Relaxed structures: NaAuHg

In NaAuHg, every Au atom was replaced by Li or Cu. Each began in the structure of NaAuHg, and the atoms and the lattice relaxed within its symmetry.

NaLiHg (P-6m2), held on the lattice of NaAuHg, relaxed in PBE (VASP):
{"group": "P-6m2", "cell": {"a": 4.914, "c": 3.315}, "sites": [["Hg", "1f", "2/3", "1/3", 0.5], ["Li", "1d", "1/3", "2/3", 0.5], ["Na", "1a", 0, 0, 0]]}
